Relaxed structures: RbN3

In RbN3, a fraction x of the N atoms was replaced by P. Every composition used one cell of 8 atoms with 6 of these sites, and the atoms and the lattice relaxed.

RbN3 (I4/mcm), relaxed in LDA (VASP):
{"group": "I4/mcm", "cell": {"a": 6.107, "c": 7.184}, "sites": [["N", "4d", 0, 0.5, 0], ["N", "8h", 0.1365, 0.3635, 0], ["Rb", "4a", 0, 0, 0.25]]}

RbN3 (I4/mcm), relaxed in r2SCAN+D3(BJ)-ATM (our DFT code):
{"group": "I4/mcm", "cell": {"a": 6.286, "c": 7.406}, "sites": [["N", "4d", 0, 0.5, 0], ["N", "8h", 0.1324, 0.3676, 0], ["Rb", "4a", 0, 0, 0.25]]}

RbPN2 (I4/mcm), relaxed in PBEsol (our DFT code):
{"group": "I4/mcm", "cell": {"a": 6.582, "c": 7.421}, "sites": [["N", "8h", 0.1634, 0.3366, 0], ["P", "4d", 0, 0.5, 0], ["Rb", "4a", 0, 0, 0.25]]}

RbPN2 (I4/mcm), relaxed in LDA (VASP):
{"group": "I4/mcm", "cell": {"a": 6.432, "c": 7.141}, "sites": [["N", "8h", 0.1665, 0.3335, 0], ["P", "4d", 0, 0.5, 0], ["Rb", "4a", 0, 0, 0.25]]}

Rb2P3N3 (Fmmm), unstable to distortion according to a learned potential, relaxed in BEEF-vdW (VASP):
{"group": "Fmmm", "cell": {"a": 8.239, "b": 9.861, "c": 11.037}, "sites": [["N", "4b", 0, 0, 0.5], ["N", "8i", 0, 0, 0.1383], ["P", "4a", 0, 0, 0], ["P", "8h", 0, 0.1597, 0.5], ["Rb", "8f", 0.25, 0.25, 0.25]]}

Rb2P3N3 (Fmmm), unstable to distortion according to a learned potential, relaxed in r2SCAN+D3(BJ)-ATM (our DFT code):
{"group": "Fmmm", "cell": {"a": 7.505, "b": 9.452, "c": 11.062}, "sites": [["N", "4b", 0, 0, 0.5], ["N", "8i", 0, 0, 0.1369], ["P", "4a", 0, 0, 0], ["P", "8h", 0, 0.166, 0.5], ["Rb", "8f", 0.25, 0.25, 0.25]]}

Rb2P3N3 (Fmmm), unstable to distortion according to a learned potential, relaxed in LDA (CP2K) (doubtful: it relaxed to a cell whose proportions differ from the given one's by over 8%):
{"group": "Fmmm", "cell": {"a": 6.985, "b": 9.045, "c": 11.007}, "sites": [["N", "4b", 0, 0, 0.5], ["N", "8i", 0, 0, 0.1379], ["P", "4a", 0, 0, 0], ["P", "8h", 0, 0.1739, 0.5], ["Rb", "8f", 0.25, 0.25, 0.25]]}

Rb2P5N (Fmmm), unstable to distortion according to a learned potential, relaxed in LDA (VASP):
{"group": "Fmmm", "cell": {"a": 8.819, "b": 10.078, "c": 10.141}, "sites": [["N", "4a", 0, 0, 0], ["P", "4b", 0, 0, 0.5], ["P", "8h", 0, 0.1948, 0.5], ["P", "8i", 0, 0, 0.1546], ["Rb", "8f", 0.25, 0.25, 0.25]]}

RbP3 (I4/mcm), relaxed in LDA (VASP):
{"group": "I4/mcm", "cell": {"a": 7.475, "c": 8.417}, "sites": [["P", "4d", 0, 0.5, 0], ["P", "8h", 0.1854, 0.3146, 0], ["Rb", "4a", 0, 0, 0.25]]}

RbP3 (I4/mcm), relaxed in BEEF-vdW (VASP):
{"group": "I4/mcm", "cell": {"a": 7.982, "c": 9.105}, "sites": [["P", "4d", 0, 0.5, 0], ["P", "8h", 0.1734, 0.3266, 0], ["Rb", "4a", 0, 0, 0.25]]}
